Relaxed structures from a DFT study of interstitial Mo in Si (Fd-3m)

They can include metastable forms and reference structures, such as a clean host or a free molecule. Learned potentials proposed many of the starting structures, and made any amorphous part.

A periodic cell (MoSi54, charge +4, net moment 4 μB), relaxed in r2SCAN:
55
Lattice="8.1665 -8.1665 0 8.1665 0 8.1665 0 -8.1665 8.1665" pbc="T T T"
Si 1.986 -0.737 1.984
Si 7.478 -6.13 2.052
Si 4.76 -3.412 2.054
Si 8.848 -10.207 3.431
Si 6.12 -7.481 3.4
Si 3.407 -4.77 3.401
Si 7.477 -8.84 4.764
Si 4.764 -6.125 4.774
Si 10.154 -6.126 4.771
Si 2.049 -3.411 4.764
Si 7.479 -3.41 4.774
Si 4.763 -0.734 4.771
Si 8.856 -12.911 6.139
Si 6.146 -10.2 6.141
Si 11.546 -10.219 6.143
Si 3.406 -7.483 6.113
Si 8.834 -7.508 6.142
Si 6.121 -4.767 6.115
Si 7.494 -11.564 7.501
Si 10.198 -8.856 7.502
Si 4.759 -8.84 7.484
Si 2.049 -6.131 7.484
Si 7.479 -6.118 7.486
Si 12.928 -6.128 7.543
Si 4.769 -3.41 7.485
Si 10.156 -3.349 7.537
Si 7.539 -0.734 7.537
Si 8.846 -15.618 8.842
Si 11.546 -12.909 8.833
Si 3.439 -10.21 8.842
Si 8.844 -10.21 8.843
Si 14.256 -10.205 8.842
Si 6.147 -7.509 8.832
Si 8.85 -4.798 8.842
Si 6.146 -12.91 8.853
Si 11.544 -7.511 8.855
Si 7.543 -3.345 10.15
Si 10.198 -11.562 10.209
Si 7.493 -8.856 10.211
Si 12.934 -8.839 10.221
Si 4.764 -6.125 10.157
Si 10.216 -6.121 10.221
Si 11.505 -15.717 11.486
Si 8.838 -12.91 11.548
Si 14.36 -12.862 11.485
Si 6.146 -10.217 11.549
Si 11.546 -10.202 11.546
Si 8.855 -7.51 11.547
Mo 12.93 -14.291 12.912
Si 12.93 -11.518 12.935
Si 10.216 -8.841 12.94
Si 7.538 -6.127 12.934
Si 14.355 -15.716 14.347
Si 11.507 -12.865 14.346
Si 8.848 -10.208 14.255

A periodic cell (MoSi54, charge +2, net moment 2 μB), relaxed in r2SCAN:
55
Lattice="8.1665 -8.1665 0 8.1665 0 8.1665 0 -8.1665 8.1665" pbc="T T T"
Si 7.479 -6.13 2.044
Si 4.759 -3.409 2.044
Si 1.998 -0.722 2.02
Si 8.841 -10.214 3.437
Si 6.123 -7.484 3.408
Si 3.405 -4.766 3.407
Si 7.48 -8.841 4.761
Si 4.763 -6.126 4.756
Si 10.172 -6.113 4.776
Si 2.049 -3.409 4.761
Si 7.478 -3.411 4.761
Si 4.774 -0.717 4.775
Si 8.851 -12.915 6.145
Si 6.141 -10.203 6.145
Si 11.556 -10.21 6.144
Si 3.407 -7.483 6.119
Si 8.846 -7.499 6.143
Si 6.119 -4.769 6.119
Si 7.493 -11.562 7.49
Si 10.202 -8.853 7.491
Si 4.76 -8.841 7.473
Si 2.049 -6.129 7.471
Si 7.479 -6.121 7.472
Si 12.929 -6.127 7.516
Si 4.768 -3.409 7.472
Si 10.15 -3.357 7.548
Si 7.533 -0.74 7.55
Si 6.138 -12.917 8.847
Si 11.55 -12.913 8.831
Si 6.143 -7.506 8.831
Si 11.556 -7.5 8.849
Si 8.856 -15.623 8.851
Si 3.431 -10.199 8.852
Si 8.847 -10.209 8.851
Si 14.261 -10.225 8.86
Si 8.832 -4.794 8.858
Si 4.76 -6.129 10.123
Si 10.206 -11.563 10.193
Si 7.491 -8.852 10.193
Si 12.935 -8.84 10.21
Si 10.215 -6.121 10.21
Si 7.512 -3.381 10.197
Si 11.547 -15.678 11.477
Si 14.304 -12.913 11.511
Si 11.552 -10.203 11.549
Si 8.85 -7.503 11.547
Si 8.849 -12.916 11.55
Si 6.14 -10.207 11.551
Mo 12.927 -14.295 12.935
Si 12.913 -11.512 12.943
Si 10.213 -8.84 12.927
Si 7.54 -6.145 12.945
Si 14.375 -15.716 14.336
Si 11.512 -12.842 14.335
Si 8.846 -10.209 14.258

A periodic cell (MoSi54), relaxed in r2SCAN:
55
Lattice="8.1665 -8.1665 0 8.1665 0 8.1665 0 -8.1665 8.1665" pbc="T T T"
Si 7.485 -6.118 2.042
Si 4.771 -3.402 2.046
Si 2.027 -0.694 2.032
Si 8.844 -10.21 3.421
Si 6.125 -7.486 3.406
Si 3.402 -4.764 3.407
Si 7.483 -8.846 4.767
Si 4.763 -6.126 4.763
Si 10.182 -6.098 4.751
Si 2.042 -3.404 4.767
Si 7.488 -3.402 4.756
Si 4.785 -0.702 4.752
Si 8.841 -12.932 6.129
Si 6.123 -10.217 6.128
Si 11.571 -10.201 6.126
Si 3.401 -7.489 6.126
Si 8.853 -7.483 6.125
Si 6.126 -4.763 6.126
Si 7.488 -11.568 7.479
Si 4.765 -8.849 7.48
Si 10.209 -8.844 7.476
Si 2.041 -6.125 7.48
Si 7.485 -6.128 7.48
Si 12.939 -6.124 7.522
Si 4.761 -3.404 7.479
Si 10.185 -3.382 7.522
Si 7.509 -0.712 7.518
Si 6.134 -12.919 8.848
Si 11.56 -12.924 8.846
Si 8.848 -10.206 8.834
Si 6.132 -7.496 8.846
Si 11.562 -7.492 8.847
Si 8.85 -15.639 8.855
Si 3.418 -10.204 8.859
Si 14.272 -10.215 8.858
Si 8.84 -4.782 8.859
Si 10.202 -11.561 10.185
Si 7.493 -8.853 10.188
Si 12.923 -8.846 10.21
Si 4.762 -6.127 10.165
Si 10.208 -6.132 10.212
Si 7.493 -3.394 10.199
Si 11.536 -15.683 11.525
Si 14.322 -12.906 11.528
Si 8.851 -12.912 11.557
Si 6.142 -10.201 11.562
Si 11.553 -10.215 11.56
Si 8.841 -7.505 11.563
Mo 12.933 -14.286 12.904
Si 12.908 -11.546 12.923
Si 10.207 -8.851 12.924
Si 7.512 -6.147 12.925
Si 11.524 -12.885 14.345
Si 8.849 -10.213 14.284
Si 14.336 -15.698 14.351

A periodic cell (MoSi54, net moment 2 μB), relaxed in r2SCAN:
55
Lattice="8.1665 -8.1665 0 8.1665 0 8.1665 0 -8.1665 8.1665" pbc="T T T"
Si 7.479 -6.121 2.029
Si 4.767 -3.409 2.029
Si 2.035 -0.683 2.048
Si 8.845 -10.211 3.412
Si 6.125 -7.487 3.397
Si 3.401 -4.764 3.397
Si 7.483 -8.846 4.759
Si 4.763 -6.126 4.753
Si 10.174 -6.084 4.775
Si 2.043 -3.406 4.76
Si 7.49 -3.4 4.759
Si 4.802 -0.717 4.776
Si 8.843 -12.929 6.128
Si 6.126 -10.212 6.13
Si 11.566 -10.206 6.128
Si 3.402 -7.487 6.121
Si 8.851 -7.489 6.125
Si 6.124 -4.765 6.12
Si 12.932 -6.122 7.43
Si 7.484 -11.572 7.479
Si 4.764 -8.843 7.478
Si 10.212 -8.843 7.478
Si 2.047 -6.123 7.475
Si 7.48 -6.129 7.474
Si 4.762 -3.408 7.476
Si 10.165 -3.361 7.554
Si 7.527 -0.723 7.553
Si 6.111 -12.942 8.819
Si 11.564 -12.926 8.844
Si 8.848 -10.208 8.835
Si 6.13 -7.492 8.845
Si 11.585 -7.473 8.819
Si 8.864 -15.632 8.863
Si 3.42 -10.19 8.865
Si 14.273 -10.228 8.863
Si 8.828 -4.786 8.862
Si 10.204 -11.565 10.186
Si 7.491 -8.852 10.186
Si 12.926 -8.843 10.197
Si 4.764 -6.125 10.165
Si 10.215 -6.131 10.196
Si 7.489 -3.403 10.21
Si 11.55 -15.672 11.548
Si 14.308 -12.915 11.548
Si 8.845 -12.915 11.552
Si 6.14 -10.211 11.553
Si 11.554 -10.209 11.555
Si 8.847 -7.502 11.554
Si 12.895 -11.535 12.945
Si 10.204 -8.852 12.925
Si 7.52 -6.163 12.943
Mo 12.932 -14.29 12.976
Si 14.394 -15.759 14.343
Si 11.465 -12.822 14.343
Si 8.847 -10.209 14.291

A periodic cell (MoSi54, charge -2, net moment 2 μB), relaxed in r2SCAN:
55
Lattice="8.1665 -8.1665 0 8.1665 0 8.1665 0 -8.1665 8.1665" pbc="T T T"
Si 7.492 -6.122 2.033
Si 4.77 -3.394 2.036
Si 2.034 -0.692 2.024
Si 8.845 -10.21 3.403
Si 6.127 -7.491 3.403
Si 3.4 -4.761 3.403
Si 10.218 -6.112 4.744
Si 4.778 -0.663 4.746
Si 7.486 -8.851 4.772
Si 4.764 -6.125 4.766
Si 2.04 -3.401 4.772
Si 7.489 -3.399 4.752
Si 8.827 -12.945 6.122
Si 6.109 -10.233 6.12
Si 11.585 -10.184 6.117
Si 3.396 -7.494 6.133
Si 8.867 -7.472 6.118
Si 6.131 -4.758 6.133
Si 7.48 -11.576 7.482
Si 4.77 -8.852 7.486
Si 10.217 -8.838 7.48
Si 2.037 -6.122 7.486
Si 7.491 -6.13 7.486
Si 12.934 -6.12 7.484
Si 4.756 -3.399 7.486
Si 10.194 -3.386 7.486
Si 7.498 -0.701 7.484
Si 8.843 -15.658 8.849
Si 6.115 -12.94 8.841
Si 8.848 -10.207 8.84
Si 11.581 -7.473 8.839
Si 8.848 -4.76 8.85
Si 11.572 -12.937 8.862
Si 3.402 -10.211 8.852
Si 14.291 -10.209 8.852
Si 6.121 -7.482 8.862
Si 10.206 -11.568 10.196
Si 12.923 -8.855 10.201
Si 7.489 -8.848 10.196
Si 4.764 -6.126 10.201
Si 10.202 -6.13 10.2
Si 7.491 -3.395 10.192
Si 11.516 -15.697 11.52
Si 14.337 -12.894 11.525
Si 8.862 -12.931 11.575
Si 6.124 -10.188 11.578
Si 11.57 -10.229 11.579
Si 8.832 -7.486 11.578
Mo 12.931 -14.291 12.918
Si 12.918 -11.587 12.917
Si 10.205 -8.852 12.919
Si 7.477 -6.135 12.917
Si 8.846 -10.21 14.284
Si 14.343 -15.696 14.385
Si 11.511 -12.891 14.383

A periodic cell (MoSi54, charge -1, net moment 1 μB), relaxed in r2SCAN:
55
Lattice="8.1665 -8.1665 0 8.1665 0 8.1665 0 -8.1665 8.1665" pbc="T T T"
Si 7.489 -6.123 2.03
Si 4.766 -3.4 2.031
Si 2.035 -0.689 2.027
Si 8.845 -10.21 3.404
Si 6.129 -7.491 3.401
Si 3.397 -4.761 3.401
Si 7.487 -3.403 4.749
Si 7.488 -8.85 4.767
Si 4.763 -6.126 4.756
Si 10.194 -6.102 4.759
Si 2.039 -3.401 4.767
Si 4.784 -0.695 4.761
Si 8.836 -12.934 6.13
Si 6.122 -10.22 6.131
Si 11.572 -10.196 6.128
Si 3.399 -7.49 6.126
Si 8.858 -7.481 6.126
Si 6.126 -4.763 6.125
Si 7.483 -11.573 7.487
Si 4.767 -8.846 7.483
Si 10.214 -8.839 7.484
Si 2.044 -6.122 7.481
Si 7.482 -6.131 7.482
Si 12.937 -6.119 7.486
Si 4.758 -3.406 7.482
Si 10.181 -3.383 7.499
Si 7.508 -0.709 7.498
Si 8.848 -15.647 8.847
Si 6.118 -12.936 8.84
Si 3.408 -10.208 8.847
Si 8.848 -10.206 8.84
Si 14.283 -10.215 8.849
Si 11.581 -7.475 8.838
Si 8.841 -4.774 8.85
Si 11.572 -12.937 8.855
Si 6.119 -7.484 8.856
Si 10.207 -11.567 10.189
Si 7.488 -8.848 10.19
Si 12.928 -8.85 10.198
Si 4.764 -6.125 10.199
Si 10.206 -6.13 10.198
Si 7.489 -3.4 10.195
Si 11.525 -15.692 11.545
Si 14.331 -12.896 11.547
Si 8.855 -12.925 11.56
Si 6.13 -10.199 11.562
Si 11.563 -10.218 11.563
Si 8.838 -7.492 11.564
Mo 12.934 -14.288 12.923
Si 12.912 -11.553 12.932
Si 10.205 -8.851 12.918
Si 7.502 -6.144 12.933
Si 8.845 -10.212 14.281
Si 14.34 -15.702 14.378
Si 11.522 -12.877 14.375

A periodic cell (MoSi54, charge -1, net moment 3 μB), relaxed in r2SCAN:
55
Lattice="8.1665 -8.1665 0 8.1665 0 8.1665 0 -8.1665 8.1665" pbc="T T T"
Si 7.483 -6.119 2.032
Si 4.771 -3.403 2.033
Si 2.034 -0.687 2.045
Si 8.845 -10.21 3.412
Si 6.123 -7.487 3.4
Si 3.403 -4.764 3.399
Si 7.481 -8.847 4.765
Si 4.764 -6.125 4.763
Si 10.2 -6.092 4.76
Si 2.044 -3.405 4.765
Si 7.493 -3.396 4.763
Si 4.797 -0.689 4.76
Si 8.834 -12.938 6.119
Si 6.113 -10.224 6.119
Si 11.579 -10.194 6.117
Si 3.399 -7.49 6.13
Si 8.86 -7.479 6.115
Si 6.129 -4.76 6.129
Si 12.93 -6.123 7.422
Si 7.48 -11.574 7.476
Si 4.767 -8.851 7.481
Si 10.215 -8.842 7.473
Si 2.037 -6.122 7.48
Si 7.491 -6.128 7.479
Si 4.761 -3.399 7.48
Si 10.175 -3.365 7.54
Si 7.516 -0.713 7.539
Si 6.107 -12.946 8.82
Si 11.565 -12.927 8.848
Si 8.848 -10.208 8.835
Si 6.13 -7.49 8.848
Si 11.587 -7.471 8.819
Si 8.858 -15.645 8.865
Si 3.411 -10.194 8.869
Si 14.282 -10.221 8.867
Si 8.835 -4.771 8.865
Si 10.205 -11.566 10.192
Si 7.49 -8.851 10.191
Si 12.922 -8.847 10.2
Si 4.764 -6.125 10.167
Si 10.211 -6.132 10.198
Si 7.491 -3.398 10.208
Si 11.541 -15.681 11.524
Si 14.316 -12.911 11.53
Si 8.852 -12.92 11.568
Si 6.136 -10.202 11.569
Si 11.559 -10.217 11.572
Si 8.842 -7.498 11.567
Si 12.899 -11.567 12.932
Si 10.204 -8.852 12.929
Si 7.497 -6.156 12.928
Mo 12.928 -14.292 12.965
Si 14.396 -15.756 14.348
Si 8.846 -10.206 14.298
Si 11.455 -12.833 14.354

A periodic cell (MoSi54, charge +1, net moment 1 μB), relaxed in r2SCAN:
55
Lattice="8.1665 -8.1665 0 8.1665 0 8.1665 0 -8.1665 8.1665" pbc="T T T"
Si 7.479 -6.12 2.042
Si 4.769 -3.41 2.044
Si 2.026 -0.694 2.046
Si 8.844 -10.21 3.429
Si 6.122 -7.484 3.403
Si 3.405 -4.768 3.403
Si 7.478 -8.843 4.762
Si 4.764 -6.125 4.759
Si 10.165 -6.086 4.769
Si 2.047 -3.409 4.761
Si 7.488 -3.401 4.764
Si 4.799 -0.725 4.767
Si 8.847 -12.926 6.13
Si 6.129 -10.21 6.131
Si 11.564 -10.21 6.129
Si 3.404 -7.485 6.122
Si 8.846 -7.492 6.128
Si 6.123 -4.766 6.121
Si 7.489 -11.567 7.475
Si 4.762 -8.845 7.476
Si 10.207 -8.849 7.474
Si 2.044 -6.126 7.476
Si 7.483 -6.125 7.474
Si 12.93 -6.123 7.481
Si 4.765 -3.406 7.475
Si 10.169 -3.362 7.566
Si 7.523 -0.72 7.566
Si 6.13 -12.924 8.833
Si 11.554 -12.915 8.838
Si 8.848 -10.208 8.833
Si 6.14 -7.502 8.838
Si 11.564 -7.492 8.833
Si 8.863 -15.627 8.868
Si 3.429 -10.191 8.87
Si 14.263 -10.226 8.869
Si 8.83 -4.792 8.866
Si 4.763 -6.126 10.137
Si 10.2 -11.56 10.185
Si 7.495 -8.856 10.185
Si 12.924 -8.842 10.21
Si 10.214 -6.131 10.209
Si 7.498 -3.393 10.208
Si 11.555 -15.671 11.523
Si 14.306 -12.916 11.526
Si 8.845 -12.906 11.551
Si 6.15 -10.211 11.552
Si 11.544 -10.207 11.554
Si 8.849 -7.512 11.553
Mo 12.932 -14.29 12.928
Si 12.897 -11.528 12.937
Si 10.207 -8.849 12.932
Si 7.529 -6.162 12.938
Si 14.379 -15.743 14.316
Si 11.481 -12.84 14.318
Si 8.846 -10.208 14.288

A periodic cell (MoSi54, charge +3, net moment 1 μB), relaxed in r2SCAN:
55
Lattice="8.1665 -8.1665 0 8.1665 0 8.1665 0 -8.1665 8.1665" pbc="T T T"
Si 7.472 -6.131 2.043
Si 4.757 -3.415 2.043
Si 2.003 -0.715 2.041
Si 8.842 -10.213 3.441
Si 6.121 -7.484 3.399
Si 3.405 -4.768 3.398
Si 7.475 -8.837 4.763
Si 4.763 -6.126 4.753
Si 10.153 -6.106 4.786
Si 2.052 -3.413 4.763
Si 7.475 -3.413 4.766
Si 4.78 -0.736 4.784
Si 8.857 -12.912 6.147
Si 6.143 -10.198 6.148
Si 11.551 -10.216 6.147
Si 3.411 -7.479 6.115
Si 8.84 -7.504 6.146
Si 6.115 -4.773 6.114
Si 7.495 -11.561 7.489
Si 10.197 -8.858 7.491
Si 4.76 -8.834 7.474
Si 2.056 -6.129 7.473
Si 7.473 -6.121 7.472
Si 12.927 -6.129 7.492
Si 4.768 -3.415 7.473
Si 10.141 -3.346 7.587
Si 7.543 -0.748 7.588
Si 6.132 -12.922 8.827
Si 11.548 -12.91 8.832
Si 6.146 -7.508 8.832
Si 11.559 -7.498 8.829
Si 8.869 -15.615 8.855
Si 3.439 -10.186 8.857
Si 8.845 -10.211 8.85
Si 14.254 -10.236 8.864
Si 8.82 -4.802 8.862
Si 4.761 -6.128 10.114
Si 10.204 -11.562 10.194
Si 7.493 -8.853 10.194
Si 12.936 -8.835 10.208
Si 10.222 -6.121 10.208
Si 7.51 -3.382 10.213
Si 11.567 -15.659 11.485
Si 8.844 -12.914 11.541
Si 14.288 -12.929 11.515
Si 6.141 -10.212 11.541
Si 11.55 -10.199 11.539
Si 8.855 -7.505 11.538
Si 12.908 -11.496 12.95
Si 10.219 -8.836 12.931
Mo 12.927 -14.295 12.973
Si 7.558 -6.151 12.951
Si 8.847 -10.208 14.245
Si 14.407 -15.748 14.294
Si 11.479 -12.81 14.294

A periodic cell (MoSi54, charge +3, net moment 3 μB), relaxed in r2SCAN:
55
Lattice="8.1665 -8.1665 0 8.1665 0 8.1665 0 -8.1665 8.1665" pbc="T T T"
Si 7.482 -6.132 2.048
Si 4.752 -3.414 2.049
Si 1.987 -0.733 1.988
Si 8.847 -10.208 3.438
Si 6.125 -7.482 3.408
Si 3.402 -4.77 3.409
Si 7.478 -8.838 4.758
Si 4.764 -6.125 4.753
Si 10.155 -6.126 4.769
Si 2.047 -3.412 4.758
Si 7.475 -3.417 4.766
Si 4.761 -0.737 4.768
Si 6.149 -10.2 6.15
Si 3.412 -7.478 6.117
Si 6.115 -4.772 6.117
Si 8.853 -12.905 6.151
Si 11.542 -10.218 6.151
Si 8.838 -7.51 6.152
Si 7.497 -11.557 7.5
Si 10.193 -8.86 7.5
Si 4.755 -8.839 7.47
Si 2.056 -6.128 7.468
Si 7.47 -6.122 7.47
Si 4.772 -3.411 7.471
Si 10.15 -3.353 7.538
Si 7.546 -0.735 7.538
Si 12.932 -6.129 7.56
Si 8.854 -15.611 8.84
Si 11.55 -12.907 8.837
Si 3.438 -10.208 8.842
Si 14.258 -10.209 8.841
Si 6.141 -7.51 8.838
Si 8.842 -4.806 8.841
Si 6.149 -12.906 8.86
Si 8.845 -10.209 8.864
Si 11.542 -7.512 8.861
Si 4.762 -6.125 10.146
Si 10.207 -11.563 10.201
Si 7.486 -8.855 10.203
Si 12.942 -8.838 10.215
Si 10.211 -6.12 10.217
Si 7.542 -3.351 10.153
Si 11.517 -15.711 11.487
Si 8.844 -12.911 11.548
Si 14.347 -12.87 11.488
Si 11.553 -10.199 11.549
Si 6.14 -10.218 11.551
Si 8.847 -7.507 11.55
Mo 12.93 -14.291 12.935
Si 12.932 -11.515 12.93
Si 10.219 -8.834 12.931
Si 7.537 -6.126 12.938
Si 8.849 -10.209 14.243
Si 11.517 -12.864 14.348
Si 14.349 -15.716 14.351

A periodic cell (MoSi128, charge +2, net moment 2 μB), relaxed in r2SCAN:
129
Lattice="10.8887 -10.8887 0 10.8887 0 10.8887 0 -10.8887 10.8887" pbc="T T T"
Si 10.206 -8.847 2.044
Si 7.487 -6.128 2.044
Si 4.756 -3.399 2.038
Si 2.044 -0.686 2.037
Si 11.568 -12.927 3.402
Si 8.847 -10.204 3.403
Si 6.129 -7.486 3.404
Si 3.407 -4.766 3.402
Si 4.712 -0.733 4.718
Si 10.208 -11.567 4.761
Si 7.487 -8.846 4.764
Si 12.924 -8.845 4.761
Si 4.766 -6.125 4.762
Si 10.208 -6.125 4.76
Si 2.039 -3.405 4.755
Si 7.488 -3.408 4.763
Si 11.577 -15.645 6.142
Si 8.845 -12.923 6.123
Si 14.277 -12.944 6.147
Si 6.125 -10.209 6.119
Si 11.564 -10.202 6.122
Si 3.41 -7.488 6.123
Si 8.849 -7.484 6.119
Si 6.131 -4.769 6.122
Si 10.21 -14.277 7.482
Si 7.486 -11.562 7.483
Si 12.92 -11.563 7.482
Si 4.771 -8.847 7.482
Si 10.203 -8.846 7.483
Si 15.616 -8.841 7.487
Si 2.056 -6.123 7.482
Si 7.488 -6.13 7.483
Si 12.922 -6.122 7.482
Si 4.771 -3.412 7.482
Si 10.21 -3.41 7.482
Si 7.494 -0.713 7.488
Si 6.127 -12.926 8.839
Si 3.407 -10.205 8.839
Si 8.851 -10.21 8.845
Si 6.123 -7.483 8.845
Si 11.567 -7.486 8.839
Si 8.847 -4.766 8.839
Si 11.579 -18.355 8.857
Si 8.868 -15.644 8.856
Si 14.293 -15.647 8.851
Si 11.575 -12.929 8.852
Si 17.002 -12.927 8.855
Si 14.292 -10.22 8.855
Si 10.217 -17.006 10.211
Si 7.487 -14.283 10.2
Si 12.931 -14.291 10.211
Si 4.765 -11.567 10.2
Si 10.21 -11.57 10.205
Si 15.647 -11.574 10.211
Si 2.05 -8.847 10.201
Si 7.487 -8.846 10.196
Si 12.923 -8.845 10.2
Si 18.375 -8.848 10.229
Si 4.763 -6.123 10.204
Si 10.209 -6.124 10.2
Si 7.487 -3.409 10.2
Si 12.931 -3.401 10.207
Si 15.6 -6.079 10.263
Si 10.25 -0.734 10.261
Si 11.581 -21.078 11.576
Si 8.86 -18.364 11.563
Si 14.289 -18.367 11.565
Si 6.145 -15.64 11.578
Si 11.572 -15.649 11.569
Si 17.007 -15.648 11.563
Si 3.405 -12.927 11.56
Si 8.854 -12.932 11.565
Si 14.289 -12.932 11.568
Si 19.715 -12.946 11.584
Si 6.127 -10.205 11.558
Si 11.575 -10.216 11.563
Si 17.004 -10.218 11.562
Si 8.846 -7.487 11.558
Si 14.276 -7.506 11.583
Si 11.569 -4.765 11.561
Si 12.929 -17.011 12.927
Si 10.21 -14.292 12.927
Si 15.651 -14.288 12.926
Si 7.487 -11.567 12.915
Si 12.933 -11.572 12.927
Si 18.376 -11.563 12.934
Si 4.765 -8.846 12.914
Si 10.212 -8.845 12.912
Si 15.659 -8.845 12.934
Si 7.488 -6.123 12.913
Si 12.926 -6.117 12.931
Si 10.215 -3.406 12.929
Si 14.283 -21.077 14.278
Si 11.569 -18.368 14.287
Si 16.998 -18.355 14.276
Si 8.854 -15.652 14.287
Si 14.288 -15.648 14.281
Si 19.718 -15.642 14.279
Si 6.145 -12.94 14.277
Si 11.573 -12.933 14.282
Si 17.008 -12.927 14.285
Si 8.869 -10.223 14.275
Si 14.295 -10.213 14.284
Si 11.578 -7.503 14.282
Si 15.645 -17.005 15.64
Si 12.931 -14.29 15.644
Si 18.375 -14.28 15.649
Si 10.218 -11.575 15.641
Si 15.653 -11.567 15.648
Si 7.48 -8.855 15.588
Si 12.943 -8.847 15.648
Si 10.241 -6.086 15.614
Si 16.966 -21.142 16.934
Si 14.289 -18.359 16.997
Si 19.778 -18.336 16.964
Si 11.57 -15.651 17
Si 16.997 -15.643 16.993
Si 8.864 -12.93 16.999
Si 14.291 -12.93 17
Si 11.582 -10.225 16.992
Mo 18.37 -19.74 18.371
Si 18.361 -16.956 18.383
Si 15.652 -14.281 18.37
Si 12.941 -11.57 18.37
Si 10.27 -8.86 18.381
Si 14.283 -15.643 19.715
Si 11.579 -12.937 19.715
Si 19.822 -21.147 19.775
Si 16.958 -18.295 19.778

A periodic cell (MoSi128), relaxed in r2SCAN:
129
Lattice="10.8887 -10.8887 0 10.8887 0 10.8887 0 -10.8887 10.8887" pbc="T T T"
Si 10.205 -8.842 2.041
Si 7.492 -6.127 2.042
Si 4.759 -3.406 2.043
Si 2.04 -0.686 2.043
Si 11.565 -12.927 3.412
Si 8.845 -10.206 3.4
Si 6.126 -7.487 3.4
Si 3.407 -4.768 3.412
Si 4.74 -0.705 4.739
Si 10.204 -11.565 4.768
Si 7.486 -8.847 4.763
Si 12.929 -8.841 4.764
Si 4.769 -6.129 4.769
Si 10.207 -6.127 4.767
Si 2.042 -3.403 4.764
Si 7.493 -3.402 4.765
Si 11.574 -15.647 6.133
Si 8.847 -12.935 6.125
Si 14.286 -12.935 6.133
Si 6.127 -10.206 6.127
Si 11.574 -10.207 6.126
Si 3.398 -7.487 6.126
Si 8.845 -7.488 6.127
Si 6.126 -4.759 6.126
Si 10.208 -14.293 7.491
Si 7.488 -11.57 7.484
Si 12.932 -11.568 7.491
Si 4.764 -8.845 7.484
Si 10.209 -8.849 7.485
Si 15.624 -8.838 7.487
Si 2.041 -6.125 7.49
Si 7.485 -6.124 7.485
Si 12.93 -6.127 7.483
Si 4.765 -3.401 7.491
Si 10.207 -3.404 7.483
Si 7.494 -0.708 7.487
Si 14.294 -15.654 8.848
Si 6.128 -12.93 8.845
Si 11.567 -12.927 8.848
Si 3.403 -10.205 8.845
Si 8.846 -10.207 8.845
Si 6.126 -7.487 8.846
Si 11.57 -7.488 8.846
Si 8.845 -4.763 8.846
Si 11.564 -18.367 8.853
Si 8.854 -15.658 8.853
Si 17.007 -12.923 8.853
Si 14.299 -10.214 8.853
Si 10.217 -17.005 10.213
Si 7.489 -14.293 10.205
Si 12.931 -14.291 10.203
Si 4.766 -11.567 10.207
Si 10.207 -11.567 10.208
Si 15.645 -11.576 10.213
Si 2.041 -8.844 10.205
Si 7.487 -8.847 10.208
Si 12.933 -8.85 10.205
Si 18.378 -8.848 10.235
Si 4.766 -6.127 10.208
Si 10.206 -6.127 10.206
Si 15.623 -6.095 10.237
Si 7.483 -3.401 10.205
Si 12.93 -3.403 10.217
Si 10.239 -0.71 10.239
Si 11.578 -21.087 11.579
Si 8.856 -18.364 11.561
Si 14.292 -18.376 11.566
Si 17.014 -15.653 11.566
Si 6.135 -15.646 11.578
Si 11.575 -15.646 11.571
Si 3.407 -12.926 11.569
Si 8.846 -12.93 11.566
Si 14.287 -12.935 11.57
Si 19.726 -12.938 11.579
Si 6.127 -10.206 11.57
Si 11.569 -10.207 11.566
Si 17.005 -10.216 11.56
Si 8.846 -7.487 11.572
Si 14.285 -7.495 11.578
Si 11.565 -4.769 11.568
Si 12.93 -17.017 12.927
Si 10.205 -14.291 12.927
Si 15.656 -14.29 12.927
Si 7.488 -11.57 12.93
Si 12.932 -11.566 12.927
Si 18.37 -11.565 12.929
Si 15.655 -8.852 12.93
Si 4.764 -8.846 12.93
Si 10.209 -8.849 12.93
Si 7.484 -6.124 12.931
Si 12.934 -6.12 12.931
Si 10.214 -3.4 12.931
Si 14.282 -21.089 14.284
Si 11.566 -18.372 14.29
Si 17.006 -18.367 14.292
Si 8.85 -15.654 14.292
Si 14.286 -15.646 14.282
Si 19.729 -15.643 14.284
Si 6.133 -12.94 14.284
Si 11.575 -12.935 14.282
Si 17.012 -12.927 14.29
Si 8.855 -10.215 14.292
Si 14.294 -10.211 14.292
Si 11.579 -7.493 14.285
Si 15.645 -17.005 15.64
Si 10.217 -11.577 15.64
Si 7.485 -8.849 15.621
Si 10.231 -6.102 15.628
Si 12.931 -14.291 15.653
Si 18.37 -14.29 15.651
Si 15.655 -11.568 15.655
Si 12.93 -8.854 15.653
Si 16.971 -21.139 16.97
Si 14.296 -18.364 17.003
Si 19.777 -18.333 16.971
Si 11.569 -15.653 17.013
Si 17.004 -15.655 17.003
Si 8.859 -12.924 17.005
Si 14.293 -12.93 17.014
Si 11.565 -10.219 17.005
Mo 18.377 -19.735 18.371
Si 18.365 -16.983 18.377
Si 15.655 -14.291 18.373
Si 12.932 -11.568 18.373
Si 10.237 -8.856 18.378
Si 14.281 -15.642 19.728
Si 11.579 -12.94 19.727
Si 19.785 -21.146 19.785
Si 16.966 -18.326 19.782
